Trigonal Y2HfB6 from first principles

This crystal was modelled from YB2 (P6/mmm) by replacing 33.3% of the Y by Hf in an ordered pattern.

How was it computed?
The geometry is from PBEsol (our DFT code, 420 eV cutoff) under symmetry constraints. Values from the machine-learned potential PET-OMAD-S and r2SCAN (VASP) follow a separate relaxation.

Computing times, on virtual CPUs of a shared Intel Xeon (Granite Rapids) server
Method | k-points | One run
PBEsol (our DFT code) | 7×7×7 | 25 s on 1 CPU
r2SCAN (VASP) | 7×7×7 | not given
PET-OMAD-S | n/a | under 1 s on 1 CPU
One run is the wall time to compute the 9-atom cell from scratch, at fixed geometry with those k-points, plus any analysis of its bands, orbitals and charges, which differs between methods.

The density of states is a broadened average over interpolated bands, and can be 20% or more from the value at the Fermi level itself.

Where are the atoms?
Trigonal, R-3m (No. 166, hexagonal axes), with a = 5.587 Å, c = 11.058 Å
B 18g (0, 0.3371, 1/2)
Hf 3a (0, 0, 0)
Y 6c (0, 0, 0.3340)

What does the calculation predict?
Property | PBEsol | PET-OMAD-S | r2SCAN
Formation energy (eV/atom) | −0.747 | −0.752 | n/a
Volume per atom (Å³) | 11.07 | 11.06 | 11.32
Bulk modulus (GPa) | 200 | 180 | 194
Density of states within 0.4 eV of E_F (states/eV per atom) | 0.27 | n/a | 0.25
Shear modulus (GPa) | 191 | 170 | 189
Debye temperature from elasticity (K) | 764 | 722 | 764

It has no band gap in PBEsol, and the states at the Fermi level are mainly Y d and Hf d.

What is known of its stability?
At 0 K, PBEsol finds no imaginary vibration at the zone centre. Its PBEsol energy of mixing from YB2 and HfB2 in the P6/mmm structure is +32 meV/atom.